Crystal record: Ca6Cu2Au (P-31m)

Ca6Cu2Au was derived from Sr6Pt2Au (P-31m) by replacing Sr by Ca, then replacing Pt by Cu.

Method
The geometry is from r2SCAN (VASP, 500 eV cutoff) under symmetry constraints. Single-point runs followed with LDA (VASP). Values from PBEsol (Quantum ESPRESSO) and the machine-learned potential PET-MAD-S 1.6 follow a separate relaxation.

Computing times, on virtual CPUs of a shared Intel Xeon server
Method | k-points | One run
r2SCAN (VASP) | 5×5×5 | not given
r2SCAN (GPAW) | 5×5×5 | 14 min on 8 CPUs
PBEsol (Quantum ESPRESSO) | 5×5×5 | not given
LDA (VASP) | 5×5×5 | not given
OFR2 (VASP) | 5×5×5 | not given
PET-MAD-S 1.6 | n/a | under 1 s on 1 CPU
One run is the wall time to compute the 9-atom cell from scratch, at fixed geometry with those k-points, plus any analysis of its bands, orbitals and charges, which differs between methods.

The density of states is a broadened average over interpolated bands, and can be 20% or more from the value at the Fermi level itself.

Structure
The crystal is trigonal (P-31m). Its primitive cell in JSON:
{"lattice_angstrom": [[-3.5716, -6.1862, 0.0], [7.1432, 0.0, 0.0], [0.0, 0.0, 6.7417]], "species": ["Ca", "Ca", "Ca", "Ca", "Ca", "Ca", "Cu", "Cu", "Au"], "fractional": [[0.3347, 0.0, 0.2459], [0.6653, 0.0, 0.7541], [0.0, 0.3347, 0.2459], [0.0, 0.6653, 0.7541], [0.6653, 0.6653, 0.2459], [0.3347, 0.3347, 0.7541], [0.3333, 0.6667, 0.0], [0.6667, 0.3333, 0.0], [0.0, 0.0, 0.5]]}

Properties
Method | Formation energy (eV/atom) | Volume per atom (Å³) | Bulk modulus (GPa) | Density of states within 0.4 eV of E_F (states/eV per atom)
r2SCAN | −0.183 | 33.10 | n/a | 0.61
PBEsol | −0.149 | 31.72 | n/a | 0.65
PET-MAD-S 1.6 | −0.141 | 33.04 | 31 | n/a
LDA | n/a | n/a | n/a | 0.66

It has no band gap in r2SCAN.

Stability
At 0 K, PET-MAD-S 1.6 finds no imaginary vibration in a supercell of 72 atoms.